Monoclinic K2Au2Sn from first principles

This crystal was modelled from K2Au2Pb (C2/c) by replacing Pb by Sn.

Structure relaxed by r2SCAN in the program VASP. Also run on that structure: the hybrid HSE06 (VASP). Relaxed separately: PBEsol (VASP) and the machine-learned potential PET-OMat-S.

Computing times, on virtual CPUs of a shared Intel Xeon server
Method | k-points | One run
r2SCAN (VASP) | 6×6×4 | not given
r2SCAN (GPAW) | 6×6×4 | 7.4 min on 8 CPUs
PBEsol (VASP) | 6×6×4 | not given
MS2 (VASP) | 6×6×4 | not given
HSE06 (VASP) | 6×6×4 | not given
PET-OMat-S | n/a | under 1 s on 1 CPU
One run is the wall time to compute the 10-atom cell from scratch, at fixed geometry with those k-points, plus any analysis of its bands, orbitals and charges, which differs between methods. HSE06 (VASP) takes its exact exchange from every second k-point along each axis.

HSE06 tends to make a metal's bands too wide and its moments too large, so a GGA is often nearer to measurement. The density of states is a broadened average over interpolated bands, and can be 20% or more from the value at the Fermi level itself.

The crystal is monoclinic (C2/c). Its primitive cell in extended XYZ format, in Å:
10
Lattice="5.5236 -3.3691 0.0249 5.5236 3.3691 0.0249 -1.5176 0 7.9526" pbc="T T T"
K 1.414 0.843 1.084
K 8.116 -0.843 6.918
K 8.875 0.843 2.942
K 0.655 -0.843 5.06
Au 6.299 -0.994 3.99
Au 3.231 0.994 4.013
Au 3.99 -0.994 0.036
Au 5.54 0.994 7.966
Sn 5.144 0.588 2.013
Sn 4.385 -0.588 5.989

At 0 K, PET-OMat-S finds no imaginary vibration in a supercell of 80 atoms.

Property | r2SCAN | HSE06 | PBEsol | PET-OMat-S
Formation energy (eV/atom) | −0.373 | n/a | −0.292 | −0.366
Volume per atom (Å³) | 29.62 | n/a | 28.97 | 30.90
Bulk modulus (GPa) | n/a | n/a | n/a | 28
Density of states within 0.4 eV of E_F (states/eV per atom) | 0.30 | 0.23 | 0.32 | n/a

It has no band gap in r2SCAN, and the states at the Fermi level are mainly Sn p, Au p and Au d. It has none in HSE06 either.